Pt5S5Se3Te2 (Cm)

The starting structure is that of PtSe2 (P-3m1), with 1/2 of the Se replaced by S and 1/5 of the Se replaced by Te in one ordered arrangement.

Method
We optimised the atoms and lattice with plane-wave PBE+D3(BJ) in VASP, keeping the symmetry. We then ran LAK (VASP) on the result.

Computing times, on virtual CPUs of a shared server
Method | k-points | One run
PBE+D3(BJ) (VASP) | 8×4×8 | 2.8 min on 8 CPUs
LAK (VASP) | 8×4×8 | 5.6 min on 12 CPUs
One run is the wall time to compute the 15-atom cell from scratch, at fixed geometry with those k-points, plus any analysis of its bands, orbitals and charges, which differs between methods.

The density of states is a broadened average over interpolated bands, and can be 20% or more from the value at the Fermi level itself. The formation energy's elemental references include the S8 molecule.

Structure
data_Pt5S5Se3Te2
_symmetry_space_group_name_H-M 'Cm'
_symmetry_Int_Tables_number 8
_cell_length_a 20.695
_cell_length_b 3.727
_cell_length_c 8.31
_cell_angle_alpha 90
_cell_angle_beta 111.15
_cell_angle_gamma 90
loop_
_atom_site_label
_atom_site_fract_x
_atom_site_fract_y
_atom_site_fract_z
S1 0.9812 0 0.7033
S2 0.6178 0 0.7111
S3 0.2123 0 0.0959
S4 0.1875 0 0.4984
S5 0.7773 0 0.8759
Se1 0.0212 0 0.3256
Se2 0.5917 0 0.0941
Se3 0.8131 0 0.4982
Te1 0.3912 0 0.2769
Te2 0.4048 0 0.9225
Pt1 0.0013 0 0.0092
Pt2 0.6076 0 0.413
Pt3 0.1978 0 0.7948
Pt4 0.7948 0 0.1789
Pt5 0.4004 0 0.6021

Properties
Property | Method and value
Formation energy (eV/atom) | PBE+D3(BJ) gives −0.379
Density of states within 0.4 eV of E_F (states/eV per atom) | PBE+D3(BJ) gives 0.25, LAK gives 0.17